Trigonal PtSnReS6 from first principles

This crystal was built from PtSnMoS6 (P3m1; itself made from SnS2 by substitution) by replacing Mo by Re.

rev-vdW-DF2: plane-wave DFT (VASP), gave the structure
r2SCAN+rVV10: meta-GGA DFT (VASP), at the rev-vdW-DF2 geometry

Computing times, on virtual CPUs of a shared server
Method | k-points | One run
rev-vdW-DF2 (VASP) | 11×11×2 | 3.2 min on 4 CPUs
r2SCAN+rVV10 (VASP) | 11×11×2 | 37 min on 4 CPUs
One run is the wall time to compute the 9-atom cell from scratch, at fixed geometry with those k-points, plus any analysis of its bands, orbitals and charges, which differs between methods.

A machine-learned potential finds that this structure, once disturbed, distorts and gains at least 88 meV per atom. The density of states is a broadened average over interpolated bands, and can be 20% or more from the value at the Fermi level itself. The formation energy's elemental references include the S8 molecule. The spins were started parallel, and another order may lie lower.

The crystal is trigonal (P3m1). Its primitive cell in POSCAR format:
PtSnReS6
1.0
3.5446 0 0
-1.7723 3.0698 0
0 0 16.3414
S Re Sn Pt
6 1 1 1
Direct
0.3333 0.6667 0.0867
0.6667 0.3333 0.2424
0.3333 0.6667 0.4038
0.6667 0.3333 0.5724
0.3333 0.6667 0.7601
0.6667 0.3333 0.9344
0 0 0.3233
0 0 0.6662
0 0 0.0107

Formation energy (eV/atom): rev-vdW-DF2 gives −0.386
Spin moment per atom (μB): rev-vdW-DF2 gives 0.09, r2SCAN+rVV10 gives 0.26
Volume per atom (Å³): rev-vdW-DF2 gives 19.76
Density of states at E_F (states/eV per atom): rev-vdW-DF2 gives 0.27, r2SCAN+rVV10 gives 0.25

It has no band gap in rev-vdW-DF2, and the states at the Fermi level are mainly Re d and S p.